Relaxed structures: Ti4Ta3NbC8

The amount of P in Ti4Ta3NbC8 was varied, by putting it in place of one C atom (site 2 of 4) in cells of 32 and 16 atoms. In each cell the atoms and the lattice relaxed.

Ti4Ta3NbC8 (C2/m), relaxed in PBEsol:
{"group": "C2/m", "cell": {"a": 20.224, "b": 3.094, "c": 5.364, "beta": 95.07}, "sites": [["C", "4i", 0.0638, 0.5, 0.6868], ["C", "4i", 0.0641, 0, 0.1892], ["C", "4i", 0.1864, 0.5, 0.062], ["C", "4i", 0.1865, 0, 0.5623], ["Nb", "2b", 0, 0.5, 0], ["Ta", "2c", 0, 0, 0.5], ["Ta", "4i", 0.25, 0, 0.2499], ["Ti", "4i", 0.1248, 0, 0.8749], ["Ti", "4i", 0.1249, 0.5, 0.3746]]}

Ti4Ta3NbC8 (C2/m), relaxed in r2SCAN+SOC:
{"group": "C2/m", "cell": {"a": 20.364, "b": 3.114, "c": 5.397, "beta": 95.05}, "sites": [["C", "4i", 0.0635, 0.5, 0.6862], ["C", "4i", 0.0639, 0, 0.1896], ["C", "4i", 0.1868, 0.5, 0.0621], ["C", "4i", 0.1869, 0, 0.5625], ["Nb", "2b", 0, 0.5, 0], ["Ta", "2c", 0, 0, 0.5], ["Ta", "4i", 0.25, 0, 0.2499], ["Ti", "4i", 0.1248, 0, 0.875], ["Ti", "4i", 0.1248, 0.5, 0.3746]]}

Ti4Ta3NbC8 (C2/m), relaxed in HSEsol:
{"group": "C2/m", "cell": {"a": 20.155, "b": 3.084, "c": 5.344, "beta": 95.04}, "sites": [["C", "4i", 0.0639, 0.5, 0.6869], ["C", "4i", 0.0642, 0, 0.1889], ["C", "4i", 0.1863, 0.5, 0.062], ["C", "4i", 0.1864, 0, 0.5623], ["Nb", "2b", 0, 0.5, 0], ["Ta", "2c", 0, 0, 0.5], ["Ta", "4i", 0.25, 0, 0.2499], ["Ti", "4i", 0.1248, 0, 0.8751], ["Ti", "4i", 0.1248, 0.5, 0.3746]]}

Ti4Ta3NbC8 (C2/m), relaxed in HSE06:
{"group": "C2/m", "cell": {"a": 20.268, "b": 3.1, "c": 5.372, "beta": 95.04}, "sites": [["C", "4i", 0.0638, 0.5, 0.6868], ["C", "4i", 0.0641, 0, 0.1889], ["C", "4i", 0.1864, 0.5, 0.0621], ["C", "4i", 0.1865, 0, 0.5623], ["Nb", "2b", 0, 0.5, 0], ["Ta", "2c", 0, 0, 0.5], ["Ta", "4i", 0.25, 0, 0.2499], ["Ti", "4i", 0.1247, 0, 0.8751], ["Ti", "4i", 0.1247, 0.5, 0.3746]]}

P substituting for C (site 2 of 4) in Ti4Ta3NbC8 (C2/m), 6.25% P, relaxed in r2SCAN:
32
Lattice="-0.0008 6.2876 0.0013 0.4804 -3.145 -5.4253 -10.2894 -1.5706 -0.0052" pbc="T T T"
Nb 0.378 1.573 -5.36
C -5.931 -3.144 -5.085
C -5.97 -0.002 -5.081
Ti -2.164 -3.133 -4.759
Ti -2.171 -0.012 -4.76
C -8.597 -1.574 -4.401
C -8.597 1.574 -4.401
Ta -4.762 -1.561 -4.062
Ta -4.767 1.561 -4.063
C -0.999 -1.572 -3.732
C -1.049 1.572 -3.729
Ti -7.317 -3.146 -3.503
Ti -7.434 -0.001 -3.396
C -3.572 -0.003 -3.051
C -3.583 3.147 -3.046
Ta 0.136 0.063 -2.762
Ta 0.146 3.078 -2.762
C -6.207 -1.566 -2.377
C -6.208 1.566 -2.375
Ti -2.412 -1.573 -2.036
Ti -2.414 1.572 -2.022
C -8.846 0.001 -1.709
P -8.767 3.146 -1.692
Ta -4.999 0 -1.368
Ta -5.006 3.145 -1.356
C -1.247 0.005 -1.031
C -1.246 3.139 -1.03
Ti -7.574 -1.473 -0.611
Ti -7.566 1.475 -0.614
C -3.821 1.576 -0.341
C -3.819 4.712 -0.345
Nb -10.281 0.002 -0.007

P substituting for C (site 2 of 4) in Ti4Ta3NbC8 (C2/m), 6.25% P, relaxed in PBEsol:
32
Lattice="-0.0009 6.2463 0.0014 0.4774 -3.1245 -5.39 -10.2143 -1.56 -0.0043" pbc="T T T"
Nb 0.376 1.562 -5.324
C -5.887 -3.123 -5.051
C -5.936 -0.002 -5.049
Ti -2.149 -3.113 -4.727
Ti -2.155 -0.012 -4.728
C -8.532 -1.563 -4.373
C -8.532 1.563 -4.373
Ta -4.726 -1.551 -4.035
Ta -4.73 1.551 -4.036
C -0.996 -1.562 -3.71
C -1.05 1.562 -3.708
Ti -7.263 -3.125 -3.482
Ti -7.376 0 -3.373
C -3.537 -0.003 -3.03
C -3.549 3.126 -3.025
Ta 0.137 0.063 -2.744
Ta 0.145 3.058 -2.744
C -6.171 -1.556 -2.362
C -6.173 1.556 -2.36
Ti -2.393 -1.562 -2.023
Ti -2.398 1.562 -2.01
C -8.777 0.001 -1.695
P -8.694 3.125 -1.677
Ta -4.962 0 -1.358
Ta -4.972 3.124 -1.346
C -1.24 0.005 -1.022
C -1.239 3.119 -1.021
Ti -7.519 -1.459 -0.606
Ti -7.512 1.462 -0.607
C -3.786 1.566 -0.338
C -3.784 4.681 -0.341
Nb -10.211 0.002 -0.006

P substituting for C (site 2 of 4) in Ti4Ta3NbC8 (C2/m), 6.25% P, relaxed in r2SCAN+SOC:
32
Lattice="-0.0006 6.2861 0.001 0.4802 -3.144 -5.4236 -10.2889 -1.5706 -0.0052" pbc="T T T"
Nb 0.377 1.572 -5.358
C -5.93 -3.143 -5.083
C -5.969 -0.001 -5.079
Ti -2.164 -3.132 -4.758
Ti -2.171 -0.012 -4.759
C -8.597 -1.574 -4.399
C -8.597 1.574 -4.399
Ta -4.762 -1.561 -4.061
Ta -4.766 1.56 -4.061
C -0.999 -1.572 -3.73
C -1.049 1.572 -3.727
Ti -7.316 -3.145 -3.501
Ti -7.434 -0.001 -3.395
C -3.573 -0.003 -3.05
C -3.583 3.146 -3.045
Ta 0.136 0.064 -2.761
Ta 0.145 3.077 -2.761
C -6.206 -1.566 -2.376
C -6.207 1.565 -2.375
Ti -2.412 -1.572 -2.036
Ti -2.414 1.572 -2.022
C -8.846 0 -1.709
P -8.767 3.144 -1.692
Ta -4.999 0 -1.368
Ta -5.006 3.144 -1.355
C -1.247 0.005 -1.031
C -1.245 3.138 -1.03
Ti -7.573 -1.473 -0.612
Ti -7.565 1.474 -0.614
C -3.821 1.576 -0.341
C -3.819 4.71 -0.345
Nb -10.281 0.001 -0.007

P substituting for C (site 2 of 4) in Ti4Ta3NbC8 (C2/m), 6.25% P, relaxed in HSE06:
32
Lattice="-0.0009 6.2569 0.0013 0.478 -3.1296 -5.3987 -10.2392 -1.5627 -0.0054" pbc="T T T"
Nb 0.376 1.565 -5.334
C -5.91 -3.128 -5.06
C -5.951 -0.002 -5.058
Ti -2.151 -3.117 -4.736
Ti -2.159 -0.012 -4.737
C -8.551 -1.566 -4.382
C -8.552 1.566 -4.382
Ta -4.74 -1.553 -4.042
Ta -4.744 1.554 -4.043
C -0.999 -1.565 -3.718
C -1.049 1.565 -3.714
Ti -7.284 -3.131 -3.486
Ti -7.4 0 -3.38
C -3.545 -0.004 -3.035
C -3.557 3.132 -3.029
Ta 0.137 0.062 -2.748
Ta 0.147 3.065 -2.749
C -6.187 -1.559 -2.366
C -6.188 1.559 -2.364
Ti -2.399 -1.564 -2.026
Ti -2.4 1.565 -2.012
C -8.797 0.001 -1.697
P -8.719 3.131 -1.68
Ta -4.975 0 -1.362
Ta -4.982 3.13 -1.349
C -1.244 0.006 -1.023
C -1.243 3.123 -1.022
Ti -7.538 -1.464 -0.608
Ti -7.53 1.466 -0.611
C -3.795 1.569 -0.34
C -3.793 4.688 -0.343
Nb -10.23 0.002 -0.007

P substituting for C (site 2 of 4) in Ti4Ta3NbC8 (C2/m), 12.5% P, relaxed in r2SCAN:
16
Lattice="0.0002 3.1572 -0.0001 -0.4806 -0.0002 5.4807 10.4236 -1.578 0.0157" pbc="T T T"
Nb 10.325 0.002 0.097
C 3.955 1.579 0.361
Ti 7.721 1.579 0.671
C 1.221 0 1.041
Ta 5.139 0 1.395
C 8.847 0.001 1.717
Ti 2.526 1.577 1.944
C 6.312 1.579 2.417
Ta 9.958 1.58 2.659
C 3.685 0 3.09
Ti 7.472 0 3.453
P 1.034 1.579 3.764
Ta 4.9 1.579 4.107
C 8.652 1.579 4.45
Ti 2.391 -0.001 4.939
C 6.072 0 5.141

P substituting for C (site 2 of 4) in Ti4Ta3NbC8 (C2/m), 12.5% P, relaxed in PBEsol:
16
Lattice="0.0003 3.135 -0.0001 -0.4773 -0.0002 5.4452 10.3466 -1.5664 0.0151" pbc="T T T"
Nb 10.242 0.002 0.091
C 3.925 1.568 0.359
Ti 7.66 1.569 0.666
C 1.212 0 1.034
Ta 5.105 0 1.388
C 8.772 0.001 1.7
Ti 2.515 1.567 1.932
C 6.276 1.568 2.403
Ta 9.886 1.569 2.637
C 3.644 0 3.07
Ti 7.416 0.001 3.428
P 1.035 1.568 3.74
Ta 4.862 1.568 4.083
C 8.587 1.569 4.423
Ti 2.372 0 4.913
C 6.033 0 5.108

P substituting for C (site 2 of 4) in Ti4Ta3NbC8 (C2/m), 12.5% P, relaxed in r2SCAN+SOC:
16
Lattice="0.0002 3.1563 -0.0001 -0.4808 -0.0001 5.4795 10.424 -1.5775 0.0152" pbc="T T T"
Nb 10.325 0.001 0.097
C 3.956 1.578 0.361
Ti 7.721 1.579 0.67
C 1.221 0 1.041
Ta 5.139 0 1.395
C 8.847 0.001 1.717
Ti 2.527 1.577 1.944
C 6.312 1.579 2.416
Ta 9.957 1.579 2.658
C 3.685 0 3.089
Ti 7.472 0 3.451
P 1.034 1.578 3.762
Ta 4.9 1.579 4.106
C 8.653 1.579 4.448
Ti 2.391 0 4.938
C 6.071 0 5.139

P substituting for C (site 2 of 4) in Ti4Ta3NbC8 (C2/m), 12.5% P, relaxed in HSEsol:
16
Lattice="0.0002 3.1239 -0.0002 -0.4731 -0.0004 5.424 10.3107 -1.5613 0.0198" pbc="T T T"
Nb 10.214 0.001 0.097
C 3.903 1.562 0.359
Ti 7.64 1.563 0.67
C 1.216 0 1.03
Ta 5.081 -0.001 1.381
C 8.743 0.001 1.697
Ti 2.496 1.56 1.926
C 6.257 1.562 2.397
Ta 9.859 1.563 2.632
C 3.63 0 3.06
Ti 7.396 0 3.421
P 1.033 1.562 3.729
Ta 4.847 1.562 4.066
C 8.556 1.563 4.411
Ti 2.361 -0.001 4.893
C 6.018 0 5.09

P substituting for C (site 2 of 4) in Ti4Ta3NbC8 (C2/m), 12.5% P, relaxed in HSE06:
16
Lattice="0.0002 3.1411 -0.0002 -0.4758 -0.0004 5.4546 10.371 -1.5701 0.0201" pbc="T T T"
Nb 10.274 0.001 0.099
C 3.927 1.571 0.361
Ti 7.686 1.571 0.673
C 1.221 0 1.036
Ta 5.11 0 1.389
C 8.797 0 1.707
Ti 2.51 1.569 1.936
C 6.291 1.571 2.41
Ta 9.914 1.572 2.647
C 3.655 0 3.077
Ti 7.439 0 3.441
P 1.036 1.57 3.75
Ta 4.876 1.571 4.088
C 8.608 1.571 4.436
Ti 2.377 -0.001 4.92
C 6.05 0 5.118
